Computed properties of Ca4LaYN4 (P2/m)

This crystal was modelled from Ca2LaN2 (R-3m) by replacing 50% of the La by Y in an ordered pattern.

We optimised the atoms and lattice with plane-wave r2SCAN, keeping the symmetry. For comparison we relaxed it with the hybrid HSE06, PBEsol and the machine-learned potential PET-OMat-S.

Computing times, on virtual CPUs of a shared Intel Xeon server
Method | k-points | One run
r2SCAN | 9×6×4 | 3.8 min on 2 CPUs
PBEsol | 9×6×4 | 2.7 min on 1 CPU
r2SCAN+SOC | 9×6×4 | 7.8 min on 2 CPUs
HSE12s | 9×6×4 | 95 s on 16 CPUs
HSE06 | 9×6×4 | 6.4 min on 8 CPUs
PET-OMat-S | n/a | under 1 s on 1 CPU
One run is the wall time to compute the 10-atom cell from scratch, at fixed geometry with those k-points, plus any analysis of its bands, orbitals and charges, which differs between methods.

HSE06 tends to make a metal's bands too wide and its moments too large, so a GGA is often nearer to measurement. The density of states is a broadened average over interpolated bands, and can be 20% or more from the value at the Fermi level itself.

{"space_group": "P2/m (No. 10)", "abc_angstrom": [6.254, 3.596, 9.633], "angles": [90, 102.41, 90], "sites": [["N", "2n", 0.1086, 0.5, 0.8467], ["N", "2m", 0.378, 0, 0.1605], ["Ca", "2m", 0.2345, 0, 0.7123], ["Ca", "2n", 0.2589, 0.5, 0.2903], ["Y", "1a", 0, 0, 0], ["La", "1e", 0.5, 0.5, 0]]}

At 0 K, r2SCAN finds no imaginary vibration at the zone centre, though PET-OMat-S finds it unstable against strain. Its r2SCAN energy of mixing from Ca2LaN2 and Ca2YN2 in the R-3m structure is +16 meV/atom.

Formation energy (eV/atom): r2SCAN gives −1.207, HSE06 gives −1.044, PBEsol gives −1.117, PET-OMat-S gives −1.074
Volume per atom (Å³): r2SCAN gives 21.16, HSE06 gives 21.13, PBEsol gives 20.53, PET-OMat-S gives 21.37
Bulk modulus (GPa): PBEsol gives 52
Density of states within 0.4 eV of E_F (states/eV per atom): r2SCAN gives 0.16, HSE06 gives 0.13, PBEsol gives 0.20
Shear modulus (GPa): PBEsol gives 19
Debye temperature from elasticity (K): PBEsol gives 280

It has no band gap in r2SCAN. It has none in HSE12s or HSE06 either.